Relaxed structures: PbSnSTe

Superlattices of PbSnSTe and PbSnSSe were built with (11-20) interfaces. Each has n planes of Te and then n of Se, and n was varied. Each stands free: its atoms and lattice relaxed, so the two kinds of layer share one in-plane lattice. The two pure crystals are given unstrained, in the same structure.

Pb2Sn2S2TeSe (Pm), 1 + 1 superlattice, relaxed in PBEsol (VASP):
{"group": "Pm", "cell": {"a": 7.353, "b": 4.253, "c": 7.37, "beta": 109.53}, "sites": [["Pb", "1a", 0.5182, 0, 0.5172], ["Pb", "1b", 0.518, 0.5, 0.0027], ["S", "1a", 0.7579, 0, 0.2441], ["S", "1b", 0.761, 0.5, 0.751], ["Se", "1a", 0.2406, 0, 0.7413], ["Sn", "1a", 0.9734, 0, 0.9908], ["Sn", "1b", 0.9883, 0.5, 0.5083], ["Te", "1b", 0.2427, 0.5, 0.2445]]}

Pb2Sn2S2TeSe (Pm), 3 + 3 superlattice, relaxed in PBEsol (VASP):
{"group": "Pm", "cell": {"a": 7.34, "b": 12.769, "c": 7.366, "beta": 109.65}, "sites": [["Pb", "1a", 0.5306, 0, 0.5098], ["Pb", "1b", 0.5033, 0.5, 0.0016], ["Pb", "2c", 0.5112, 0.3395, 0.5052], ["Pb", "2c", 0.5197, 0.173, 0.0015], ["S", "1a", 0.7622, 0, 0.256], ["S", "1b", 0.7629, 0.5, 0.7545], ["S", "2c", 0.7596, 0.3405, 0.2581], ["S", "2c", 0.7628, 0.176, 0.7552], ["Se", "1b", 0.2442, 0.5, 0.2475], ["Se", "2c", 0.2428, 0.3325, 0.7505], ["Sn", "1a", 0.966, 0, 0.9918], ["Sn", "1b", 0.9871, 0.5, 0.4873], ["Sn", "2c", 0.9744, 0.1731, 0.4958], ["Sn", "2c", 0.9856, 0.3388, 0.9845], ["Te", "1a", 0.2434, 0, 0.7502], ["Te", "2c", 0.244, 0.165, 0.2498]]}
